Relaxed structures: MnIn2O4

In MnIn2O4, every Mn atom was replaced by Cr, Zn or Cd. Each began in the structure of MnIn2O4, and the atoms and the lattice relaxed within its symmetry.

MnIn2O4 (Fd-3m), spin-polarized, relaxed in PBEsol (Quantum ESPRESSO):
{"group": "Fd-3m", "origin": 2, "cell": {"a": 8.991}, "sites": [["In", "16d", 0, 0, 0.5], ["Mn", "8a", 0.125, 0.125, 0.125], ["O", "32e", 0.0074, 0.0074, 0.7426]]}

CdIn2O4 (Fd-3m), held on the lattice of MnIn2O4, relaxed in PBEsol (Quantum ESPRESSO):
{"group": "Fd-3m", "origin": 2, "cell": {"a": 8.99}, "sites": [["Cd", "8a", 0.125, 0.125, 0.125], ["In", "16d", 0, 0, 0.5], ["O", "32e", 0.0123, 0.0123, 0.7377]]}
